Relaxed structures: Y2PdAu3Al4

In Y2PdAu3Al4, one Pd atom in 4 was replaced by Fe or Pt. All runs used one cell of 40 atoms, in which the atoms and the lattice relaxed.

Y2PdAu3Al4 (P-4m2), relaxed in r2SCAN:
{"group": "P-4m2", "cell": {"a": 4.283, "c": 10.451}, "sites": [["Al", "1c", 0.5, 0.5, 0.5], ["Al", "1d", 0, 0, 0.5], ["Al", "2g", 0, 0.5, 0.8736], ["Au", "1b", 0.5, 0.5, 0], ["Au", "2g", 0, 0.5, 0.6367], ["Pd", "1a", 0, 0, 0], ["Y", "2g", 0, 0.5, 0.248]]}

Y2PdAu3Al4 (P-4m2), relaxed in PBEsol:
{"group": "P-4m2", "cell": {"a": 4.249, "c": 10.449}, "sites": [["Al", "1c", 0.5, 0.5, 0.5], ["Al", "1d", 0, 0, 0.5], ["Al", "2g", 0, 0.5, 0.8727], ["Au", "1b", 0.5, 0.5, 0], ["Au", "2g", 0, 0.5, 0.637], ["Pd", "1a", 0, 0, 0], ["Y", "2g", 0, 0.5, 0.2477]]}

Fe substituting for Pd in Y2PdAu3Al4 (P-4m2), 1 in 4, spin-polarized, relaxed in r2SCAN:
{"group": "I-4m2", "cell": {"a": 8.519, "c": 21.062}, "sites": [["Al", "2c", 0, 0.5, 0.25], ["Al", "2d", 0, 0.5, 0.75], ["Al", "4e", 0, 0, 0.251], ["Al", "8h", 0.2483, 0.2517, 0.25], ["Al", "8i", 0, 0.2489, 0.9352], ["Al", "8i", 0, 0.2509, 0.4374], ["Au", "8g", 0.2476, 0.2476, 0], ["Au", "8i", 0, 0.25, 0.8174], ["Au", "8i", 0, 0.2508, 0.3198], ["Fe", "2a", 0, 0, 0], ["Pd", "2b", 0, 0, 0.5], ["Pd", "4f", 0, 0.5, 0.501], ["Y", "8i", 0, 0.247, 0.1235], ["Y", "8i", 0, 0.2507, 0.624]]}

Fe substituting for Pd in Y2PdAu3Al4 (P-4m2), 1 in 4, spin-polarized, relaxed in PBEsol:
{"group": "I-4m2", "cell": {"a": 8.44, "c": 21.067}, "sites": [["Al", "2c", 0, 0.5, 0.25], ["Al", "2d", 0, 0.5, 0.75], ["Al", "4e", 0, 0, 0.2508], ["Al", "8h", 0.2486, 0.2514, 0.25], ["Al", "8i", 0, 0.2451, 0.9354], ["Al", "8i", 0, 0.251, 0.4367], ["Au", "8g", 0.2479, 0.2479, 0], ["Au", "8i", 0, 0.2501, 0.8181], ["Au", "8i", 0, 0.2506, 0.3199], ["Fe", "2a", 0, 0, 0], ["Pd", "2b", 0, 0, 0.5], ["Pd", "4f", 0, 0.5, 0.5016], ["Y", "8i", 0, 0.2466, 0.123], ["Y", "8i", 0, 0.2512, 0.6239]]}

Pt substituting for Pd in Y2PdAu3Al4 (P-4m2), 1 in 4, relaxed in r2SCAN:
{"group": "I-4m2", "cell": {"a": 8.569, "c": 20.886}, "sites": [["Al", "2c", 0, 0.5, 0.25], ["Al", "2d", 0, 0.5, 0.75], ["Al", "4e", 0, 0, 0.2497], ["Al", "8h", 0.2498, 0.2502, 0.75], ["Al", "8i", 0, 0.2483, 0.9372], ["Al", "8i", 0, 0.2504, 0.4364], ["Au", "8g", 0.2482, 0.2482, 0.5], ["Au", "8i", 0, 0.2498, 0.3181], ["Au", "8i", 0, 0.2504, 0.8185], ["Pd", "2b", 0, 0, 0.5], ["Pd", "4f", 0, 0.5, 0.5001], ["Pt", "2a", 0, 0, 0], ["Y", "8i", 0, 0.2484, 0.1234], ["Y", "8i", 0, 0.2506, 0.6241]]}

Pt substituting for Pd in Y2PdAu3Al4 (P-4m2), 1 in 4, relaxed in PBEsol:
{"group": "I-4m2", "cell": {"a": 8.503, "c": 20.881}, "sites": [["Al", "2c", 0, 0.5, 0.25], ["Al", "2d", 0, 0.5, 0.75], ["Al", "4e", 0, 0, 0.2497], ["Al", "8h", 0.2499, 0.2501, 0.75], ["Al", "8i", 0, 0.2491, 0.9366], ["Al", "8i", 0, 0.2503, 0.436], ["Au", "8g", 0.2486, 0.2486, 0.5], ["Au", "8i", 0, 0.2499, 0.3183], ["Au", "8i", 0, 0.2503, 0.8186], ["Pd", "2b", 0, 0, 0.5], ["Pd", "4f", 0, 0.5, 0.5001], ["Pt", "2a", 0, 0, 0], ["Y", "8i", 0, 0.2484, 0.1232], ["Y", "8i", 0, 0.2505, 0.6239]]}
